Relaxed structures: Mo2SSe3

In Mo2SSe3, every Mo atom was replaced by V or W. Each began in the structure of Mo2SSe3, and the atoms and the lattice relaxed within its symmetry.

V2SSe3 (P3m1), held on the lattice of Mo2SSe3, spin-polarized, relaxed in PBE+D3(BJ) (GPAW):
{"group": "P3m1", "cell": {"a": 3.241, "c": 12.544}, "sites": [["S", "1a", 0, 0, 0.6258], ["Se", "1a", 0, 0, 0.871], ["Se", "1c", "2/3", "1/3", 0.1257], ["Se", "1c", "2/3", "1/3", 0.3839], ["V", "1a", 0, 0, 0.255], ["V", "1c", "2/3", "1/3", 0.7387]]}
